Relaxed structures: V3P

In V3P, every P atom was replaced by As or Sb. Each began in the structure of V3P, and the atoms and the lattice relaxed within its symmetry.

V3P (Pm-3n), relaxed in AM05 (VASP):
{"group": "Pm-3n", "cell": {"a": 4.565}, "sites": [["P", "2a", 0, 0, 0], ["V", "6c", 0, 0.5, 0.25]]}

V3P (Pm-3n), relaxed in MS1 (VASP):
{"group": "Pm-3n", "cell": {"a": 4.608}, "sites": [["P", "2a", 0, 0, 0], ["V", "6c", 0, 0.5, 0.25]]}

V3As (Pm-3n), relaxed in r2SCAN+SOC (our DFT code):
{"group": "Pm-3n", "cell": {"a": 4.704}, "sites": [["As", "2a", 0, 0, 0], ["V", "6c", 0, 0.5, 0.25]]}

V3As (Pm-3n), relaxed in MS1 (VASP):
{"group": "Pm-3n", "cell": {"a": 4.705}, "sites": [["As", "2a", 0, 0, 0], ["V", "6c", 0, 0.5, 0.25]]}

V3As (Pm-3n), relaxed in HSE06 (our DFT code):
{"group": "Pm-3n", "cell": {"a": 4.679}, "sites": [["As", "2a", 0, 0, 0], ["V", "6c", 0, 0.5, 0.25]]}

V3As (Pm-3n), relaxed in HISS (our DFT code):
{"group": "Pm-3n", "cell": {"a": 4.658}, "sites": [["As", "2a", 0, 0, 0], ["V", "6c", 0, 0.5, 0.25]]}

V3Sb (Pm-3n), relaxed in AM05 (VASP):
{"group": "Pm-3n", "cell": {"a": 4.868}, "sites": [["Sb", "2a", 0, 0, 0], ["V", "6c", 0, 0.5, 0.25]]}

V3Sb (Pm-3n), relaxed in MS1 (VASP):
{"group": "Pm-3n", "cell": {"a": 4.911}, "sites": [["Sb", "2a", 0, 0, 0], ["V", "6c", 0, 0.5, 0.25]]}

V3Sb (Pm-3n), relaxed in HISS (our DFT code):
{"group": "Pm-3n", "cell": {"a": 4.854}, "sites": [["Sb", "2a", 0, 0, 0], ["V", "6c", 0, 0.5, 0.25]]}

V3As (Pm-3n), held on the lattice of V3P, relaxed in r2SCAN (our DFT code):
{"group": "Pm-3n", "cell": {"a": 4.6}, "sites": [["As", "2a", 0, 0, 0], ["V", "6c", 0, 0.5, 0.25]]}

V3As (Pm-3n), held on the lattice of V3P, relaxed in PBEsol (our DFT code):
{"group": "Pm-3n", "cell": {"a": 4.569}, "sites": [["As", "2a", 0, 0, 0], ["V", "6c", 0, 0.5, 0.25]]}

V3As (Pm-3n), held on the lattice of V3P, relaxed in r2SCAN+SOC (our DFT code):
{"group": "Pm-3n", "cell": {"a": 4.6}, "sites": [["As", "2a", 0, 0, 0], ["V", "6c", 0, 0.5, 0.25]]}

V3As (Pm-3n), held on the lattice of V3P, relaxed in MS1 (VASP):
{"group": "Pm-3n", "cell": {"a": 4.608}, "sites": [["As", "2a", 0, 0, 0], ["V", "6c", 0, 0.5, 0.25]]}

V3As (Pm-3n), held on the lattice of V3P, relaxed in HSE06 (our DFT code):
{"group": "Pm-3n", "cell": {"a": 4.577}, "sites": [["As", "2a", 0, 0, 0], ["V", "6c", 0, 0.5, 0.25]]}

V3As (Pm-3n), held on the lattice of V3P, relaxed in HISS (our DFT code):
{"group": "Pm-3n", "cell": {"a": 4.56}, "sites": [["As", "2a", 0, 0, 0], ["V", "6c", 0, 0.5, 0.25]]}
